Relaxed structures: Ag2SO3

In Ag2SO3, one S atom in 8 was replaced by Ga, Sb or Bi. All runs used one cell of 48 atoms, in which the atoms and the lattice relaxed.

Ga substituting for S in Ag2SO3 (P21/c), 1 in 8, spin-polarized, relaxed in r2SCAN:
48
Lattice="9.141 0.1238 -0.203 4.4615 -7.8217 -0.1133 -0.8291 -0.0296 -9.7703" pbc="T T T"
O 2.233 -1.572 -9.637
O 6.655 -1.457 -9.628
Ag 9.758 -2.989 -9.428
Ag 5.004 -3.051 -9.329
Ga 5.027 -5.931 -8.86
S 9.225 -6.219 -8.812
O 3.658 -4.79 -8.638
O 8.621 -4.849 -8.634
O 10.451 -6.3 -7.925
Ag 7.672 -0.105 -7.78
Ag 3.129 -0.005 -7.661
O 6.116 -6.273 -7.478
O 8.833 -2.049 -7.311
O 4.376 -1.854 -7.308
Ag 2.309 -4.082 -7.053
Ag 6.753 -4.082 -7.037
S 5.377 -2.227 -6.232
S 0.846 -2.363 -6.142
O 1.601 -1.036 -6.132
O 6.2 -0.979 -5.957
Ag 4.828 -6.91 -5.712
Ag 9.559 -6.854 -5.642
O 8.068 -5.197 -5.402
O 3.138 -5.518 -5.202
O 4.601 -2.522 -4.967
O 9.417 -2.393 -4.953
Ag 3.282 -0.807 -4.296
Ag 8.026 -0.784 -4.255
O 6.701 -6.676 -4.011
S 7.431 -5.347 -4.031
S 11.898 -5.451 -3.935
O 11.238 -6.812 -3.729
Ag 5.825 -3.658 -3.163
O 8.605 -5.465 -3.073
Ag 10.518 -3.598 -3.067
O 4.045 -5.612 -2.943
Ag 9.345 -7.541 -2.22
O 2.251 -1.642 -2.173
O 6.894 -1.624 -2.21
Ag 4.868 -7.626 -1.771
O 4.208 -2.92 -1.508
O 8.803 -2.851 -1.336
S 3.505 -1.581 -1.311
S 8.054 -1.504 -1.256
Ag 7.584 -4.672 -1.005
O 6.362 -6.403 -0.715
Ag 3.153 -4.958 -0.739
O 10.509 -6.32 -0.468

Ga substituting for S in Ag2SO3 (P21/c), 1 in 8, spin-polarized, relaxed in PBEsol (doubtful: this method may have relaxed the cell to another structure than the given one):
48
Lattice="9.1543 0.2084 -0.1742 4.3948 -7.7847 -0.1146 -0.8568 -0.0567 -9.5813" pbc="T T T"
O 2.202 -1.643 -9.461
O 6.45 -1.564 -9.383
Ag 9.765 -2.979 -9.28
Ag 4.945 -3.124 -9.056
S 9.206 -6.174 -8.711
Ga 4.86 -5.998 -8.565
O 8.579 -4.795 -8.598
O 3.57 -4.711 -8.453
O 10.454 -6.169 -7.814
Ag 7.746 0.048 -7.763
Ag 7.601 -7.732 -7.617
O 6.115 -6.174 -7.278
O 8.857 -1.867 -7.262
O 4.266 -1.871 -7.096
Ag 2.183 -4.045 -6.905
Ag 6.55 -4.067 -6.787
S 0.807 -2.293 -6.057
S 5.379 -2.133 -6.09
O 1.577 -0.969 -5.989
O 6.204 -0.856 -6.002
Ag 4.731 -6.851 -5.628
Ag 9.467 -6.731 -5.6
O 8.044 -5.045 -5.262
O 3.13 -5.378 -5.135
O 9.332 -2.27 -4.859
O 4.711 -2.328 -4.732
Ag 3.295 -0.691 -4.24
Ag 8 -0.651 -4.214
O 6.623 -6.59 -3.965
S 7.37 -5.271 -3.909
S 11.823 -5.337 -3.858
O 11.111 -6.702 -3.795
Ag 5.848 -3.617 -3.075
Ag 10.522 -3.509 -2.962
O 3.923 -5.687 -2.855
O 8.535 -5.435 -2.929
Ag 9.25 -7.504 -2.16
O 2.263 -1.664 -2.198
O 6.935 -1.508 -2.227
O 4.249 -2.94 -1.527
O 8.75 -2.845 -1.277
S 3.523 -1.602 -1.327
S 7.993 -1.505 -1.155
Ag 4.774 -7.775 -1.107
Ag 7.5 -4.683 -0.92
Ag 3.177 -5.003 -0.741
O 6.263 -6.429 -0.629
O 10.553 -6.308 -0.549

Sb substituting for S in Ag2SO3 (P21/c), 1 in 8, spin-polarized, relaxed in r2SCAN:
48
Lattice="9.212 0.0734 -0.143 4.5427 -7.9408 -0.0552 -0.8977 0.0108 -9.6759" pbc="T T T"
O 2.153 -1.468 -9.494
O 6.666 -1.513 -9.545
Ag 5.096 -3.081 -9.161
Ag 9.771 -2.96 -9.206
S 9.297 -6.219 -8.687
O 8.609 -4.876 -8.653
Sb 4.586 -6.523 -8.602
O 3.809 -4.736 -8.475
Ag 7.684 -7.9 -7.654
O 10.439 -6.189 -7.709
Ag 7.745 -0.39 -7.717
O 6.157 -6.27 -7.489
O 4.317 -1.891 -7.117
Ag 2.347 -4.073 -6.957
O 8.819 -2.376 -6.989
Ag 6.69 -4.161 -6.912
S 10.045 -2.381 -6.105
S 5.408 -2.217 -6.119
O 1.494 -1.087 -6.096
O 6.239 -0.935 -5.984
Ag 4.945 -7.007 -5.539
Ag 9.622 -6.934 -5.534
O 8.039 -5.328 -5.258
O 3.244 -5.523 -5.103
O 4.749 -2.432 -4.774
O 9.554 -2.462 -4.676
Ag 3.285 -0.799 -4.279
Ag 8.013 -0.834 -4.255
O 6.729 -6.841 -3.856
S 7.453 -5.493 -3.872
S 12.005 -5.557 -3.806
O 11.326 -6.921 -3.676
Ag 5.905 -3.754 -3.007
O 8.64 -5.626 -2.941
Ag 10.635 -3.718 -2.915
O 4.043 -5.696 -2.813
O 7.009 -1.722 -2.219
Ag 9.54 -7.678 -2.115
O 2.336 -1.651 -2.144
Ag 5.028 -7.763 -1.996
O 4.271 -2.903 -1.375
O 8.925 -2.937 -1.305
S 8.171 -1.595 -1.264
S 3.558 -1.561 -1.244
Ag 7.695 -4.781 -0.832
O 6.263 -6.37 -0.658
Ag 3.202 -4.871 -0.656
O 10.767 -6.421 -0.394

Sb substituting for S in Ag2SO3 (P21/c), 1 in 8, spin-polarized, relaxed in PBEsol:
48
Lattice="9.1567 0.0793 -0.1727 4.5101 -7.8865 -0.0597 -0.8593 0.0226 -9.5566" pbc="T T T"
O 6.659 -1.492 -9.43
O 2.142 -1.44 -9.375
Ag 9.765 -2.949 -9.128
Ag 5.14 -3.05 -9.021
S 9.275 -6.179 -8.647
O 8.581 -4.822 -8.643
Sb 4.568 -6.451 -8.505
O 3.802 -4.638 -8.392
O 10.419 -6.107 -7.649
Ag 7.759 -0.374 -7.628
Ag 3.187 0.05 -7.543
O 6.152 -6.199 -7.393
O 8.784 -2.35 -6.963
O 4.275 -1.913 -7.02
Ag 2.319 -4.038 -6.883
Ag 6.596 -4.137 -6.779
S 10.001 -2.359 -6.049
S 5.397 -2.202 -6.033
O 1.508 -1.062 -5.982
O 6.22 -0.9 -5.951
Ag 4.895 -6.975 -5.523
Ag 9.539 -6.872 -5.547
O 8.002 -5.263 -5.211
O 3.278 -5.439 -5.067
O 4.759 -2.382 -4.662
O 9.47 -2.459 -4.624
Ag 3.309 -0.753 -4.236
Ag 7.989 -0.795 -4.229
O 6.666 -6.802 -3.832
S 7.395 -5.45 -3.826
S 11.94 -5.498 -3.808
O 11.236 -6.863 -3.722
Ag 5.921 -3.718 -2.972
O 8.586 -5.595 -2.884
Ag 10.612 -3.686 -2.921
O 4.023 -5.679 -2.756
O 6.967 -1.688 -2.239
O 2.339 -1.648 -2.168
Ag 9.461 -7.618 -2.094
Ag 4.956 -7.723 -1.927
O 4.283 -2.89 -1.348
O 8.882 -2.933 -1.324
S 8.135 -1.577 -1.275
S 3.551 -1.545 -1.238
Ag 7.635 -4.744 -0.837
O 6.227 -6.331 -0.689
Ag 3.173 -4.825 -0.664
O 10.757 -6.388 -0.471

Sb substituting for S in Ag2SO3 (P21/c), 1 in 8, spin-polarized, relaxed in HSE06:
48
Lattice="9.4132 0.1328 0.029 4.5902 -7.9221 -0.0119 -1.1022 -0.0459 -9.9877" pbc="T T T"
O 2.047 -1.619 -9.868
O 6.671 -1.618 -9.773
Ag 4.952 -3.062 -9.367
Ag 9.806 -2.938 -9.328
Sb 4.5 -6.514 -8.744
S 9.249 -6.161 -8.741
O 8.581 -4.835 -8.713
O 3.697 -4.761 -8.616
Ag 7.74 -0.429 -7.992
O 10.389 -6.19 -7.798
Ag 7.645 -7.791 -7.704
O 6.097 -6.247 -7.679
O 4.379 -1.68 -7.305
O 9.029 -2.258 -7.066
Ag 2.34 -4.065 -7.013
Ag 6.608 -4.144 -6.98
S 5.426 -2.077 -6.295
O 1.449 -1.013 -6.28
S 0.799 -2.383 -6.179
O 6.323 -0.867 -6.117
Ag 4.92 -6.965 -5.613
Ag 9.748 -6.802 -5.492
O 7.948 -5.358 -5.284
O 3.219 -5.569 -5.072
O 4.746 -2.305 -4.973
O 9.694 -2.342 -4.74
Ag 3.235 -0.78 -4.362
Ag 8.044 -0.845 -4.242
O 6.67 -6.848 -3.858
S 7.404 -5.519 -3.889
O 11.366 -6.913 -3.611
S 12.096 -5.575 -3.641
Ag 5.909 -3.715 -3.078
O 8.596 -5.651 -2.99
Ag 10.746 -3.645 -2.92
O 3.858 -5.84 -2.749
O 2.434 -1.722 -2.197
O 7.253 -1.771 -2.133
Ag 9.628 -7.636 -2.024
Ag 5.112 -7.81 -1.791
O 4.383 -2.944 -1.441
S 3.641 -1.631 -1.299
O 9.135 -2.985 -1.195
S 8.387 -1.653 -1.167
Ag 7.809 -4.791 -0.773
Ag 3.4 -4.966 -0.572
O 6.295 -6.314 -0.516
O 10.815 -6.418 -0.128

Bi substituting for S in Ag2SO3 (P21/c), 1 in 8, spin-polarized, relaxed in r2SCAN:
48
Lattice="9.1754 0.1055 -0.1993 4.4972 -7.91 -0.0546 -0.8375 0.0417 -9.7485" pbc="T T T"
O 2.12 -1.374 -9.605
O 6.641 -1.432 -9.63
Ag 9.788 -2.91 -9.308
Ag 5.123 -3.05 -9.232
Bi 4.588 -6.594 -8.785
S 9.366 -6.216 -8.811
O 8.715 -4.861 -8.702
O 3.797 -4.664 -8.614
O 10.534 -6.251 -7.843
Ag 7.568 -0.39 -7.653
Ag 3.212 0.056 -7.648
O 6.192 -6.267 -7.517
O 4.322 -1.891 -7.185
O 8.799 -2.304 -7.122
Ag 6.643 -4.166 -6.969
Ag 2.368 -4.057 -7.045
S 10.013 -2.326 -6.216
S 5.337 -2.256 -6.121
O 1.506 -1.07 -6.143
O 6.146 -0.975 -5.877
Ag 4.932 -6.971 -5.612
Ag 9.587 -6.859 -5.621
O 8.089 -5.197 -5.32
O 3.229 -5.522 -5.164
O 4.591 -2.519 -4.834
O 9.503 -2.405 -4.792
Ag 8.021 -0.772 -4.301
Ag 3.294 -0.746 -4.328
O 6.754 -6.722 -3.957
S 11.963 -5.48 -3.917
S 7.477 -5.375 -3.945
O 11.293 -6.841 -3.739
O 8.651 -5.518 -2.997
Ag 5.871 -3.685 -3.019
Ag 10.584 -3.631 -3.017
O 4.044 -5.621 -2.87
O 6.987 -1.636 -2.253
O 2.294 -1.595 -2.2
Ag 5.067 -7.669 -2.122
Ag 9.46 -7.587 -2.145
O 4.222 -2.83 -1.39
O 8.895 -2.842 -1.31
S 3.499 -1.495 -1.27
S 8.121 -1.505 -1.265
Ag 7.7 -4.677 -0.879
O 6.368 -6.301 -0.799
Ag 3.169 -4.819 -0.706
O 10.77 -6.386 -0.459

Bi substituting for S in Ag2SO3 (P21/c), 1 in 8, spin-polarized, relaxed in PBEsol:
48
Lattice="9.1472 0.1156 -0.2254 4.4737 -7.8435 -0.0697 -0.8045 0.0382 -9.6241" pbc="T T T"
O 2.129 -1.378 -9.48
O 6.659 -1.424 -9.509
Ag 9.805 -2.905 -9.24
Ag 5.171 -3.019 -9.105
S 9.371 -6.178 -8.77
Bi 4.575 -6.519 -8.689
O 8.708 -4.814 -8.702
O 3.799 -4.568 -8.527
O 10.541 -6.168 -7.778
Ag 7.733 -7.76 -7.635
Ag 7.617 -0.357 -7.555
O 6.194 -6.202 -7.418
O 8.813 -2.265 -7.108
O 4.283 -1.883 -7.104
Ag 2.352 -4.02 -6.968
Ag 6.491 -4.153 -6.802
S 10.007 -2.302 -6.163
S 5.326 -2.223 -6.049
O 1.536 -1.047 -6.019
O 6.151 -0.936 -5.858
Ag 4.896 -6.945 -5.581
Ag 9.542 -6.774 -5.613
O 8.048 -5.133 -5.288
O 3.292 -5.428 -5.131
O 4.608 -2.445 -4.727
O 9.448 -2.406 -4.747
Ag 8.014 -0.75 -4.276
Ag 3.327 -0.692 -4.276
O 6.705 -6.676 -3.919
S 11.944 -5.417 -3.919
S 7.435 -5.326 -3.905
O 11.241 -6.777 -3.799
O 8.63 -5.476 -2.965
Ag 5.896 -3.648 -3
Ag 10.605 -3.598 -3.033
O 4.038 -5.614 -2.811
O 6.963 -1.605 -2.269
O 2.291 -1.596 -2.216
Ag 9.385 -7.513 -2.119
Ag 4.986 -7.65 -2.021
O 4.241 -2.82 -1.389
O 8.871 -2.846 -1.331
S 3.497 -1.485 -1.27
S 8.108 -1.494 -1.277
Ag 7.652 -4.641 -0.902
O 6.352 -6.268 -0.836
Ag 3.153 -4.778 -0.718
O 10.787 -6.358 -0.539
